Computed properties of Pt3AgRh4 (P2/m)

This crystal was modelled from Co3AgCu4 (P2/m; itself made from Cu by substitution) by replacing Co by Pt, then replacing Cu by Rh.

Method
Structure relaxed by PBEsol in the program GPAW. Relaxed separately: the machine-learned potential PET-OMat-S.

Computing times, on virtual CPUs of a shared Intel Xeon server
Method | k-points | One run
PBEsol (GPAW) | 7×14×5 | 2.4 min on 8 CPUs
PET-OMat-S | n/a | under 1 s on 1 CPU
PBEsol+DMFT (w2dynamics) | 12×6×4 | not given
One run is the wall time to compute the 8-atom cell from scratch, at fixed geometry with those k-points, plus any analysis of its bands, orbitals and charges, which differs between methods. DMFT's k-points and times are for primitive cells, which can have fewer atoms, and one run covers its bands and all the iterations of its loop.

The density of states is a broadened average over interpolated bands, and can be 20% or more from the value at the Fermi level itself.

Structure
The crystal is monoclinic (P2/m). Its primitive cell in extended XYZ format, in Å:
8
Lattice="5.4811 0 0.0079 0 2.7274 0 0.0126 0 7.7699" pbc="T T T"
Pt 1.375 0 5.762
Pt 4.119 0 2.016
Pt 0 1.364 0
Rh 4.148 0 5.724
Rh 2.747 1.364 3.889
Rh 0.006 1.364 3.885
Rh 1.346 0 2.053
Ag 2.741 1.364 0.004

Stability
At 0 K, PET-OMat-S finds no imaginary vibration in a supercell of 64 atoms. In PBEsol it is unstable against its elements.

Properties
Property | PBEsol | PET-OMat-S
Formation energy (eV/atom) | 0.044 | 0.029
Volume per atom (Å³) | 14.52 | 15.04
Bulk modulus (GPa) | n/a | 214
Density of states at E_F (states/eV per atom) | 1.45 | n/a

It has no band gap in PBEsol, and the states at the Fermi level are mainly Rh d and Pt d. Dynamical mean-field theory (PBEsol+DMFT in w2dynamics; U = 4.5 eV and J = 0.67 eV on Rh d) describes the paramagnet at 600 K. Such results depend on U and J. The paramagnet is a Fermi liquid. It has a mass enhancement of 1.2 and no large unscreened d moment.